Relaxed structures: Ge3Si4

One point defect at a time was put into Ge3Si4: Si vacancy (site 4 of 4); Ge interstitial. The perfect cell has 42 atoms. Its lattice was held, and the atoms relaxed.

Ge3Si4 (R-3m), relaxed in r2SCAN:
{"group": "R-3m", "cell": {"a": 3.914, "c": 67.047}, "sites": [["Ge", "6c", 0, 0, 0.1962], ["Ge", "6c", 0, 0, 0.3397], ["Ge", "6c", 0, 0, 0.3763], ["Si", "6c", 0, 0, 0.0549], ["Si", "6c", 0, 0, 0.09], ["Si", "6c", 0, 0, 0.232], ["Si", "6c", 0, 0, 0.4825]]}

Ge3Si4 (R-3m), relaxed in PBEsol:
{"group": "R-3m", "cell": {"a": 3.911, "c": 66.926}, "sites": [["Ge", "6c", 0, 0, 0.1961], ["Ge", "6c", 0, 0, 0.3397], ["Ge", "6c", 0, 0, 0.3763], ["Si", "6c", 0, 0, 0.0549], ["Si", "6c", 0, 0, 0.0901], ["Si", "6c", 0, 0, 0.2321], ["Si", "6c", 0, 0, 0.4825]]}

A neutral Si vacancy (site 4 of 4) in Ge3Si4 (R-3m), 42-atom cell, relaxed in r2SCAN:
41
Lattice="0 -6.7795 0 5.8712 3.3897 0 -1.9571 1.1299 22.3489" pbc="T T T"
Si 1.957 -3.389 1.186
Si 3.913 -0.001 1.186
Ge 4.091 -2.362 1.79
Ge -0.002 -2.048 1.779
Ge 1.773 1.026 1.779
Si 3.942 -2.276 4.238
Si -0.006 -2.215 4.232
Si 1.915 1.112 4.232
Si -0.005 -4.5 5.019
Si 1.963 -1.133 5.021
Si 3.895 2.255 5.019
Si -0.003 -4.505 7.402
Si 1.962 -1.133 7.403
Si 3.9 2.255 7.402
Ge 1.955 -3.387 8.243
Ge -0.005 0.003 8.216
Ge 3.91 0.001 8.243
Ge 1.958 -3.387 10.718
Ge -0.004 0.002 10.701
Ge 3.912 -0.002 10.718
Ge -0.001 -2.256 11.607
Ge 3.915 -2.26 11.623
Ge 1.953 1.129 11.607
Ge 0.002 -2.259 14.082
Ge 3.916 -2.261 14.106
Ge 1.958 1.128 14.082
Si 0.01 -4.515 14.92
Si 1.951 -1.126 14.92
Si 3.916 2.249 14.92
Si 0.017 -4.513 17.301
Si 1.946 -1.124 17.301
Si 3.917 2.242 17.301
Si 1.99 -3.375 18.079
Si -0.026 0.015 18.079
Si 3.918 -0.036 18.079
Ge 2.024 -3.36 20.519
Ge 3.922 -0.073 20.519
Ge -0.048 0.028 20.517
Si 0.007 -2.264 21.214
Si 1.965 1.126 21.214
Si 3.927 -2.267 21.64

A neutral Si vacancy (site 4 of 4) in Ge3Si4 (R-3m), 42-atom cell, relaxed in PBEsol:
41
Lattice="0 -6.7745 0 5.8669 3.3872 0 -1.9556 1.1291 22.3085" pbc="T T T"
Si 1.956 -3.388 1.172
Si 3.912 0 1.172
Ge 4.129 -2.384 1.72
Ge 0.001 -2.001 1.715
Ge 1.733 0.999 1.715
Si 3.953 -2.282 4.18
Si -0.001 -2.206 4.176
Si 1.91 1.104 4.176
Si -0.001 -4.493 4.966
Si 1.972 -1.139 4.967
Si 3.891 2.247 4.966
Si 0 -4.499 7.352
Si 1.967 -1.136 7.352
Si 3.897 2.249 7.352
Ge 1.957 -3.385 8.204
Ge -0.002 0.001 8.165
Ge 3.91 -0.002 8.204
Ge 1.959 -3.385 10.686
Ge -0.004 0.002 10.66
Ge 3.911 -0.004 10.686
Ge 0 -2.253 11.585
Ge 3.915 -2.26 11.608
Ge 1.951 1.127 11.585
Ge 0 -2.256 14.067
Ge 3.913 -2.259 14.103
Ge 1.954 1.128 14.067
Si 0.013 -4.508 14.917
Si 1.945 -1.123 14.917
Si 3.911 2.243 14.917
Si 0.022 -4.505 17.302
Si 1.937 -1.118 17.302
Si 3.912 2.234 17.302
Si 1.998 -3.365 18.085
Si -0.039 0.022 18.083
Si 3.913 -0.048 18.085
Ge 2.061 -3.327 20.532
Ge 3.912 -0.121 20.532
Ge -0.101 0.059 20.53
Si 0.001 -2.259 21.17
Si 1.956 1.129 21.17
Si 3.914 -2.26 21.867

A neutral Ge interstitial in Ge3Si4 (R-3m), 42-atom cell, relaxed in r2SCAN:
43
Lattice="0 -6.7795 0 5.8712 3.3897 0 -1.9571 1.1299 22.3489" pbc="T T T"
Si 1.977 -3.399 1.189
Si 0.014 -0.004 1.177
Si 3.928 0.003 1.186
Ge 0.019 -2.261 1.972
Ge 3.932 -2.259 1.972
Ge 1.97 1.126 1.981
Si 0.025 -2.248 4.364
Si 3.939 -2.247 4.364
Si 1.978 1.139 4.371
Si 0.024 -4.505 5.11
Si 1.983 -1.119 5.111
Si 3.939 2.273 5.106
Si 3.948 2.285 7.448
Si 0.032 -4.491 7.451
Si 1.992 -1.107 7.452
Ge 1.993 -3.366 8.24
Ge 0.037 0.03 8.229
Ge 3.947 0.029 8.238
Ge 1.995 -3.364 10.681
Ge 0.056 0.029 10.664
Ge 3.942 0.052 10.676
Ge 0.039 -2.227 11.506
Ge 3.97 -2.218 11.472
Ge 1.987 1.165 11.548
Ge 3.818 -2.287 13.896
Ge 0.063 -2.117 13.925
Ge 2.05 1.179 13.986
Si 2.007 -1.064 14.843
Si 3.994 2.348 14.852
Ge -1.153 -3.714 15.276
Si 0.074 0.882 15.263
Si 1.984 -1.139 17.211
Si 3.94 2.263 17.22
Si 0.034 -4.551 17.363
Si 2.004 -3.384 17.984
Si 0.027 -0.047 18.014
Si 3.916 0.004 18.005
Ge 1.963 -3.404 20.396
Ge 0.011 -0.033 20.422
Ge 3.912 -0.006 20.416
Si 0.006 -2.286 21.209
Si 3.925 -2.273 21.192
Si 1.957 1.119 21.205

A neutral Ge interstitial in Ge3Si4 (R-3m), 42-atom cell, relaxed in PBEsol:
43
Lattice="0 -6.7745 0 5.8669 3.3872 0 -1.9556 1.1291 22.3085" pbc="T T T"
Si 1.98 -3.394 1.186
Si 0.017 -0.002 1.175
Si 3.928 0.007 1.184
Ge 0.023 -2.257 1.966
Ge 3.933 -2.254 1.965
Ge 1.97 1.127 1.976
Si 0.027 -2.245 4.356
Si 3.938 -2.244 4.355
Si 1.978 1.14 4.364
Si 0.024 -4.5 5.095
Si 1.984 -1.117 5.096
Si 3.938 2.273 5.09
Si 0.032 -4.486 7.432
Si 1.992 -1.106 7.432
Si 3.947 2.285 7.428
Ge 1.992 -3.364 8.217
Ge 0.039 0.03 8.206
Ge 3.944 0.031 8.218
Ge 0.061 0.025 10.639
Ge 1.991 -3.367 10.655
Ge 3.936 0.056 10.654
Ge 3.968 -2.219 11.432
Ge 0.039 -2.228 11.488
Ge 1.983 1.164 11.54
Ge 3.818 -2.287 13.854
Ge 0.071 -2.142 13.91
Ge 2.021 1.204 13.98
Si 2.006 -1.06 14.814
Si 3.99 2.34 14.825
Ge -1.198 -3.712 15.274
Si 0.047 0.825 15.272
Si 1.988 -1.133 17.176
Si 3.942 2.26 17.189
Si 0.039 -4.541 17.334
Si 2.009 -3.376 17.948
Si 0.031 -0.046 17.981
Si 3.915 0.006 17.984
Ge 1.966 -3.398 20.356
Ge 0.015 -0.029 20.386
Ge 3.913 -0.002 20.388
Si 0.013 -2.281 21.171
Si 3.925 -2.27 21.153
Si 1.958 1.124 21.167
